Computed properties of WSnS2Te2 (Imm2)

The starting structure is that of SnS2 (Fd-3m), with 1/2 of the Sn replaced by W and 1/2 of the S replaced by Te in one ordered arrangement.

How was it computed?
VASP relaxed the cell in PBEsol, with PBE PAW potentials (S, Sn_d, Te, W_sv), a 450 eV cutoff, Gaussian smearing of 0.1 eV. A copy was also relaxed with the machine-learned potential PET-MAD-S 1.6.

Computing times, on virtual CPUs of a shared server
Method | k-points | One run
PBEsol (VASP) | 6×6×6 | 2.8 min on 6 CPUs
PET-MAD-S 1.6 | n/a | under 1 s on 1 CPU
One run is the wall time to compute the 12-atom cell from scratch, at fixed geometry with those k-points, plus any analysis of its bands, orbitals and charges, which differs between methods.

The density of states is a broadened average over interpolated bands, and can be 20% or more from the value at the Fermi level itself. The formation energy's elemental references include the S8 molecule.

Where are the atoms?
data_WSnS2Te2
_symmetry_space_group_name_H-M 'Imm2'
_symmetry_Int_Tables_number 44
_cell_length_a 7.019
_cell_length_b 8.298
_cell_length_c 11.372
_cell_angle_alpha 90
_cell_angle_beta 90
_cell_angle_gamma 90
loop_
_atom_site_label
_atom_site_fract_x
_atom_site_fract_y
_atom_site_fract_z
S1 0 0.2315 0.3896
S2 0.253 0 0.5864
Sn1 0 0.2262 0.6268
Te1 0 0.2749 0.8772
Te2 0.2026 0 0.1379
W1 0.1919 0 0.382

What does the calculation predict?
Property | PBEsol | PET-MAD-S 1.6
Formation energy (eV/atom) | −0.269 | −0.382
Volume per atom (Å³) | 27.59 | 28.07
Bulk modulus (GPa) | n/a | 30
Density of states within 0.4 eV of E_F (states/eV per atom) | 0.45 | n/a

It has no band gap in PBEsol, and the states at the Fermi level are mainly W d and Te p.

What is known of its stability?
At 0 K, PET-MAD-S 1.6 finds no imaginary vibration at the zone centre.